Relaxed structures: Y3Fe4Ga4

Films of Y3Fe4Ga4 with (001) faces were cut to different thicknesses. Each has the bulk's composition, and bare surfaces. Indices refer to the conventional cell of the ordered crystal (I-43m). The in-plane lattice was held at the bulk's, and all atoms relaxed.

The (001) surface of Y3Fe4Ga4 (I-43m), 3.6 Å film, spin-polarized, relaxed in PBEsol:
11
Lattice="7.2513 0 0 0 7.2513 0 0 0 15.937" pbc="T T F"
Ga 5.188 2.063 6.557
Ga 2.063 5.188 6.557
Fe 2.832 2.832 7.104
Fe 4.419 4.419 7.104
Y 0 0 7.968
Y 3.626 0 7.968
Y 0 3.626 7.968
Fe 4.419 2.832 8.833
Fe 2.832 4.419 8.833
Ga 2.063 2.063 9.38
Ga 5.188 5.188 9.38

The (001) surface of Y3Fe4Ga4 (I-43m), 7.3 Å film, spin-polarized, relaxed in PBEsol:
22
Lattice="7.2513 0 0 0 7.2513 0 0 0 19.5628" pbc="T T F"
Ga 5.137 2.114 6.542
Ga 2.114 5.137 6.542
Fe 2.843 2.843 7.129
Fe 4.408 4.408 7.129
Y 3.626 0 8.036
Y 0 3.626 8.036
Y 0 0 8.068
Fe 4.445 2.807 8.834
Fe 2.807 4.445 8.834
Ga 2.146 2.146 9.393
Ga 5.105 5.105 9.393
Ga 5.772 1.48 10.17
Ga 1.48 5.772 10.17
Fe 0.819 0.819 10.728
Fe 6.432 6.432 10.728
Y 3.626 0 11.527
Y 0 3.626 11.527
Y 3.626 3.626 11.494
Fe 6.469 0.783 12.434
Fe 0.783 6.469 12.434
Ga 1.512 1.512 13.021
Ga 5.74 5.74 13.021

The (001) surface of Y3Fe4Ga4 (I-43m), 10.9 Å film, spin-polarized, relaxed in PBEsol (doubtful):
33
Lattice="7.2513 0 0 0 7.2513 0 0 0 23.1885" pbc="T T F"
Ga 5.168 2.083 6.598
Ga 2.083 5.168 6.598
Fe 2.85 2.85 7.153
Fe 4.401 4.401 7.153
Y 0 0 8.055
Y 3.626 0 8.114
Y 0 3.626 8.114
Fe 4.453 2.798 8.828
Fe 2.798 4.453 8.828
Ga 2.163 2.163 9.449
Ga 5.088 5.088 9.449
Ga 5.785 1.466 10.161
Ga 1.466 5.785 10.161
Fe 0.818 0.818 10.758
Fe 6.433 6.433 10.758
Y 3.626 0 11.594
Y 0 3.626 11.594
Y 3.626 3.626 11.594
Fe 6.433 0.818 12.43
Fe 0.818 6.433 12.43
Ga 1.466 1.466 13.027
Ga 5.785 5.785 13.027
Ga 5.088 2.163 13.739
Ga 2.163 5.088 13.739
Fe 2.798 2.798 14.361
Fe 4.453 4.453 14.361
Y 0 0 15.133
Y 3.626 0 15.074
Y 0 3.626 15.074
Fe 4.401 2.85 16.035
Fe 2.85 4.401 16.035
Ga 2.083 2.083 16.591
Ga 5.168 5.168 16.591
